PoCl2 (P4/mmm)

The starting structure is Crystallography Open Database 1534202.

How was it computed?
The geometry is from r2SCAN (our DFT code, 600 eV cutoff) under symmetry constraints. Single-point runs followed with r2SCAN+SOC (VASP). Values from the hybrid HSE06 (our DFT code) and PBEsol (our DFT code) follow a separate relaxation.

Computing times, on virtual CPUs of a shared AMD EPYC server
Method | k-points | One run
r2SCAN (our DFT code) | 11×8×8 | 36 s on 1 CPU
r2SCAN (VASP) | 11×8×8 | not given
PBEsol (our DFT code) | 11×8×8 | 24 s on 1 CPU
MS1 (VASP) | 11×8×8 | not given
r2SCAN+SOC (VASP) | 11×8×8 | not given
HISS (our DFT code) | 9×7×7 | 52 s on 6 CPUs
HSE06 (our DFT code) | 9×7×7 | 42 s on 6 CPUs
RPA@r2SCAN (VASP) | n/a | not given
One run is the wall time to compute the 3-atom cell from scratch, at fixed geometry with those k-points, plus any analysis of its bands, orbitals and charges, which differs between methods. The RPA's time for a cell covers about twenty starts of its program, on the primitive cell and several k-meshes, which count as one run.

Spin-orbit coupling splits the 6p bands of Po by 2 eV or more, so the gaps, masses and densities of states of a method without it are rough. The Fermi velocity is from interpolated bands, which at times puts it 10 to 20% too low. HSE06 tends to make a metal's bands too wide and its moments too large, so a GGA is often nearer to measurement. The density of states is a broadened average over interpolated bands, and can be 20% or more from the value at the Fermi level itself.

What does the calculation predict?
Formation energy (eV/atom): r2SCAN gives −0.290, HSE06 gives −0.127, PBEsol gives −0.335
Volume per atom (Å³): r2SCAN gives 28.16, HSE06 gives 27.53, PBEsol gives 27.10
Density of states at E_F (states/eV per atom): r2SCAN gives 0.50, HSE06 gives 0.43, PBEsol gives 0.49, r2SCAN+SOC gives 0.30
Mean Fermi velocity (10⁵ m/s): r2SCAN gives 8.3, HSE06 gives 8.6, PBEsol gives 8.3, r2SCAN+SOC gives 6.5

It has no band gap in r2SCAN, and the states at the Fermi level are mainly Po p and Cl p. It has none in HISS or HSE06 either. PBEsol+SOC in the program VASP disagrees on the formation energy, giving −0.474 eV/atom.

What is known of its stability?
At 0 K, r2SCAN finds almost no stiffness against one strain. The RPA's numerical error is about 5 meV per atom in a crystal with a clear gap and 15 in one without, or at times three times that, so it doesn't resolve smaller differences. In RPA@r2SCAN (VASP), at the r2SCAN geometry, this crystal's formation energy from the elements is −0.207 eV/atom, and another structure, of space group Fm-3m, lies 174 meV/atom higher.

Where are the atoms?
{"space_group": "P4/mmm (No. 123)", "abc_angstrom": [5.008, 5.008, 3.368], "angles": [90, 90, 90], "sites": [["Cl", "2e", 0, 0.5, 0.5], ["Po", "1a", 0, 0, 0]]}